Crystal record: Ir3Au (I4/mmm)

Ir3Au was modelled from Ir3Rh (I4/mmm) by replacing Rh by Au.

r2SCAN: meta-GGA DFT (VASP), gave the structure
PBEsol: plane-wave DFT (VASP), relaxed for itself
RPA@r2SCAN: random-phase approximation (VASP), at the r2SCAN geometry
MACE-MPA-0: machine-learned potential, relaxed for itself

Computing times, on virtual CPUs of a shared Intel Xeon server
Method | k-points | One run
r2SCAN (VASP) | 14×14×14 | not given
r2SCAN (GPAW) | 14×14×14 | 4.6 min on 8 CPUs
PBEsol (VASP) | 14×14×14 | not given
rMS-RPBEl (VASP) | 14×14×14 | not given
RPA@r2SCAN (VASP) | n/a | not given
MACE-MPA-0 | n/a | under 1 s on 1 CPU
One run is the wall time to compute the 4-atom cell from scratch, at fixed geometry with those k-points, plus any analysis of its bands, orbitals and charges, which differs between methods. The RPA's time for a cell covers about twenty starts of its program, on the primitive cell and several k-meshes, which count as one run.

The RPA's numerical error is about 5 meV per atom in a crystal with a clear gap and 15 in one without, or at times three times that, so it doesn't resolve smaller differences. The Fermi velocity is from interpolated bands, which at times puts it 10 to 20% too low. The density of states is a broadened average over interpolated bands, and can be 20% or more from the value at the Fermi level itself.

The crystal is tetragonal (I4/mmm). Its primitive cell in POSCAR format:
Ir3Au
1.0
-1.9582 1.9582 3.9077
1.9582 -1.9582 3.9077
1.9582 1.9582 -3.9077
Au Ir
1 3
Direct
0 0 0
0.5 0.5 0
0.75 0.25 0.5
0.25 0.75 0.5

At 0 K, PBEsol finds no imaginary vibration at the zone centre. In r2SCAN it is unstable against its elements.

Property | r2SCAN | PBEsol | RPA@r2SCAN | MACE-MPA-0
Formation energy (eV/atom) | 0.344 | 0.325 | 0.322 | 0.350
Volume per atom (Å³) | 14.98 | 14.71 | n/a | 14.92
Bulk modulus (GPa) | n/a | n/a | n/a | 302
Density of states at E_F (states/eV per atom) | 1.05 | 1.08 | n/a | n/a
Highest phonon at Γ (cm⁻¹) | n/a | 198 | n/a | 154
Mean Fermi velocity (10⁵ m/s) | 4.0 | 3.9 | n/a | n/a

It has no band gap in r2SCAN, and the states at the Fermi level are mainly Ir d.